Relaxed structures: V6GaPb

In V6GaPb, every V atom was replaced by Cr or Ta. Each began in the structure of V6GaPb, and the atoms and the lattice relaxed within its symmetry.

Ta6GaPb (Pm-3), held on the lattice of V6GaPb, relaxed in PBE (GPAW):
{"group": "Pm-3", "cell": {"a": 4.921}, "sites": [["Ga", "1a", 0, 0, 0], ["Pb", "1b", 0.5, 0.5, 0.5], ["Ta", "6f", 0, 0.5, 0.2451]]}
